Relaxed structures: ScInAl6N8

One point defect at a time was put into ScInAl6N8: In-on-Al antisite (site 2 of 3); N interstitial; O interstitial. The perfect cell has 32 atoms. Its lattice was held, and the atoms relaxed.

A neutral In-on-Al antisite (site 2 of 3) in ScInAl6N8 (C2/m), 32-atom cell, relaxed in r2SCAN (VASP):
32
Lattice="-0.4481 2.957 5.0777 0.4481 2.957 -5.0777 -9.7657 -1.4785 -0.0137" pbc="T T T"
In 0.447 2.96 -5.07
N -1.11 2.959 -3.486
Al -6.968 1.464 -3.172
N -3.403 1.404 -2.822
Sc 0.207 1.478 -2.538
Sc 0.223 4.436 -2.532
N -5.925 2.959 -2.147
Al -2.352 2.958 -1.893
N -8.238 1.471 -1.619
Al -4.769 1.478 -1.274
Al -4.769 4.435 -1.274
N -1.342 1.487 -0.974
N -1.336 4.427 -0.976
Al -7.19 -0.001 -0.664
Al -7.184 2.958 -0.642
N -3.616 -0.001 -0.403
N -3.683 2.957 -0.324
In -9.747 1.476 -0.009
N -6.138 1.552 0.259
N -6.137 4.363 0.257
Al -2.573 1.493 0.625
Al -2.574 4.421 0.622
N -8.389 -0.003 0.972
N -8.426 2.96 0.978
In -4.998 0 1.261
Al -4.996 2.957 1.257
N -1.526 2.954 1.584
Al -7.416 1.493 1.907
N -3.851 1.552 2.257
N -6.307 2.956 2.851
Al -2.807 2.956 3.166
N -8.694 1.486 3.463

A neutral In-on-Al antisite (site 2 of 3) in ScInAl6N8 (C2/m), 32-atom cell, relaxed in PBEsol (VASP):
32
Lattice="-0.4494 2.9591 5.0787 0.4494 2.9591 -5.0787 -9.7679 -1.4796 -0.0115" pbc="T T T"
In 0.449 2.962 -5.069
N -1.101 2.961 -3.481
Al -6.969 1.467 -3.172
N -3.4 1.406 -2.822
Sc 0.209 1.479 -2.538
Sc 0.223 4.439 -2.533
N -5.928 2.961 -2.148
Al -2.351 2.96 -1.894
N -8.248 1.472 -1.622
Al -4.77 1.48 -1.273
Al -4.77 4.439 -1.273
N -1.339 1.488 -0.975
N -1.332 4.43 -0.977
Al -7.196 -0.001 -0.663
Al -7.198 2.96 -0.643
N -3.614 -0.001 -0.4
N -3.683 2.959 -0.323
In -9.751 1.476 -0.006
N -6.142 1.553 0.259
N -6.141 4.366 0.258
Al -2.57 1.493 0.628
Al -2.57 4.425 0.626
N -8.395 -0.003 0.975
N -8.431 2.962 0.981
In -5 0 1.261
Al -4.998 2.959 1.257
N -1.519 2.956 1.59
Al -7.419 1.493 1.908
N -3.85 1.553 2.258
N -6.311 2.959 2.853
Al -2.799 2.958 3.169
N -8.706 1.487 3.461

A neutral N interstitial in ScInAl6N8 (C2/m), 32-atom cell, relaxed in r2SCAN (VASP):
33
Lattice="-0.4481 2.957 5.0777 0.4481 2.957 -5.0777 -9.7657 -1.4785 -0.0137" pbc="T T T"
N -1.042 2.967 -3.475
Al -6.931 1.579 -3.144
N -3.432 1.521 -2.836
Sc -9.47 0.01 -2.52
N -5.811 3.034 -2.162
Al -2.268 2.949 -1.992
N -8.18 1.528 -1.575
Al -4.748 1.471 -1.278
N -1.192 1.391 -1.004
N -1.354 4.427 -0.968
Al -7.162 0.085 -0.574
N -3.32 2.488 -0.556
Al -7.099 3.033 -0.594
N -3.66 0.045 -0.296
In -0.004 2.979 0.013
N -3.993 3.511 -0.035
In -9.683 4.431 0.002
N -6.037 1.574 0.349
N -6.16 4.603 0.39
Al -2.49 1.396 0.666
Al -2.56 4.524 0.685
N -8.41 0.078 1.012
N -8.359 3.001 0.995
Al -4.968 0.08 1.307
Al -5.05 3.049 1.394
N -1.533 2.965 1.591
Al -7.373 1.526 1.924
N -3.888 1.522 2.236
Sc -9.941 0.042 2.56
N -6.288 3.038 2.898
Al -2.79 2.958 3.166
N -8.605 1.518 3.484
Al -5.266 1.645 3.817

A neutral N interstitial in ScInAl6N8 (C2/m), 32-atom cell, relaxed in PBEsol (VASP):
33
Lattice="-0.4494 2.9591 5.0787 0.4494 2.9591 -5.0787 -9.7679 -1.4796 -0.0115" pbc="T T T"
N -1.027 2.97 -3.47
Al -6.938 1.579 -3.144
N -3.43 1.522 -2.835
Sc -9.472 0.012 -2.516
N -5.813 3.034 -2.163
Al -2.261 2.954 -1.99
N -8.191 1.53 -1.578
Al -4.754 1.471 -1.277
N -1.19 1.394 -1.003
N -1.351 4.432 -0.968
Al -7.171 0.084 -0.576
N -3.323 2.489 -0.555
Al -7.107 3.034 -0.595
N -3.659 0.045 -0.295
In -0.004 2.983 0.015
N -3.986 3.515 -0.032
In -9.684 4.434 0.003
N -6.04 1.573 0.348
N -6.162 4.603 0.389
Al -2.48 1.399 0.67
Al -2.549 4.529 0.689
N -8.418 0.077 1.014
N -8.364 3.003 0.998
Al -4.965 0.075 1.305
Al -5.055 3.049 1.393
N -1.526 2.97 1.598
Al -7.377 1.525 1.923
N -3.887 1.523 2.237
Sc -9.943 0.044 2.564
N -6.298 3.039 2.898
Al -2.794 2.964 3.17
N -8.614 1.518 3.481
Al -5.27 1.644 3.816

A neutral O interstitial in ScInAl6N8 (C2/m), 32-atom cell, relaxed in r2SCAN (VASP):
33
Lattice="-0.4481 2.957 5.0777 0.4481 2.957 -5.0777 -9.7657 -1.4785 -0.0137" pbc="T T T"
In 0.28 2.958 -4.878
Al -4.543 2.923 -3.748
N -1.252 2.958 -3.433
Al -6.956 1.481 -3.128
N -3.454 1.472 -2.81
Sc 0.046 4.373 -2.553
Sc 0.05 1.541 -2.549
N -5.794 2.916 -2.197
Al -2.469 2.956 -1.822
N -8.258 1.48 -1.582
Al -4.777 1.473 -1.263
Al -4.803 4.442 -1.23
N -1.44 1.496 -0.927
N -1.452 4.419 -0.934
Al -7.103 0.044 -0.559
Al -7.101 2.913 -0.562
N -3.728 0.005 -0.275
N -3.755 2.952 -0.273
In -0.007 2.957 0.029
N -6.098 1.478 0.352
N -6.022 4.439 0.411
Al -2.703 1.504 0.655
Al -2.689 4.408 0.654
N -8.436 -0.008 1.014
N -8.436 2.967 1.013
Al -5.005 2.991 1.335
N -1.628 2.954 1.589
Al -7.312 1.475 1.897
N -3.956 1.484 2.256
N -6.247 2.999 2.884
Al -2.876 2.957 3.219
O -9.529 1.475 3.478
N -8.135 1.479 3.574

A neutral O interstitial in ScInAl6N8 (C2/m), 32-atom cell, relaxed in PBEsol (VASP):
33
Lattice="-0.4494 2.9591 5.0787 0.4494 2.9591 -5.0787 -9.7679 -1.4796 -0.0115" pbc="T T T"
In 0.277 2.96 -4.871
Al -4.541 2.926 -3.748
N -1.248 2.96 -3.423
Al -6.959 1.482 -3.129
N -3.451 1.472 -2.808
Sc 0.057 1.54 -2.554
Sc 0.054 4.377 -2.559
N -5.798 2.919 -2.196
Al -2.465 2.958 -1.819
N -8.268 1.481 -1.587
Al -4.776 1.474 -1.26
Al -4.806 4.446 -1.228
N -1.435 1.495 -0.928
N -1.447 4.424 -0.934
Al -7.111 0.044 -0.558
Al -7.108 2.916 -0.562
N -3.727 0.004 -0.273
N -3.757 2.955 -0.271
In -0.01 2.96 0.023
N -6.098 1.479 0.353
N -6.027 4.442 0.412
Al -2.697 1.505 0.658
Al -2.684 4.411 0.657
N -8.444 -0.008 1.015
N -8.443 2.969 1.014
Al -5.005 2.992 1.336
N -1.62 2.956 1.591
Al -7.317 1.476 1.898
N -3.956 1.485 2.259
N -6.253 3 2.886
Al -2.87 2.959 3.22
O -9.539 1.476 3.485
N -8.15 1.48 3.572
